Crystal record: VCo7 (P-6m2)

VCo7 was derived from CrCo7 (P-6m2) by replacing Cr by Mn, then replacing Mn by V.

How was it computed?
The geometry is from PBEsol (our DFT code, 420 eV cutoff) under symmetry constraints. Values from the machine-learned potential SevenNet-l3i5 follow a separate relaxation.

Computing times, on virtual CPUs of a shared AMD EPYC server
Method | k-points | One run
PBEsol (our DFT code) | 8×8×9 | 69 s on 1 CPU
r2SCAN (our DFT code) | 8×8×9 | 73 s on 1 CPU
SCAN+rVV10 (VASP) | 8×8×9 | not given
SevenNet-l3i5 | n/a | under 1 s on 1 CPU
PBEsol+DMFT (w2dynamics) | 14×14×14 | not given
One run is the wall time to compute the 8-atom cell from scratch, at fixed geometry with those k-points, plus any analysis of its bands, orbitals and charges, which differs between methods. DMFT's k-points and times are for primitive cells, which can have fewer atoms, and one run covers its bands and all the iterations of its loop.

Bulk VCo7 was computed with parallel spins. At its relaxed geometry under PBEsol, one antiparallel start ends about 35 meV per magnetic atom higher, and no other order was tried.

What does the calculation predict?
Property | Method and value
Formation energy (eV/atom) | SevenNet-l3i5 gives −0.086
Volume per atom (Å³) | SevenNet-l3i5 gives 10.82
Bulk modulus (GPa) | SevenNet-l3i5 gives 161

Local-orbital LDA in the program CP2K has no result, as it didn't converge within the allowed steps. The hybrid HSE06 in our DFT code has no result, as its electronic state failed the program's own checks. Dynamical mean-field theory (PBEsol+DMFT in w2dynamics; U = 7.3 eV and J = 0.88 eV on Co d; U = 4.9 eV and J = 0.64 eV on V d) describes the paramagnet at 600 K. Such results depend on U and J. The paramagnet is a Fermi liquid. It has a mass enhancement of 1.7 and no large unscreened d moment.

What is known of its stability?
At 0 K, PBEsol finds no imaginary vibration at the zone centre.

Where are the atoms?
The crystal is hexagonal (P-6m2). Its primitive cell in extended XYZ format, in Å:
8
Lattice="4.941 0 0 -2.4705 4.279 0 0 0 3.9559" pbc="T T T"
V 0 0 0
Co 0 2.853 1.978
Co 1.227 2.144 0
Co -1.227 2.144 0
Co 0 4.27 0
Co 3.685 0.725 1.978
Co 1.256 0.725 1.978
Co 2.471 2.829 1.978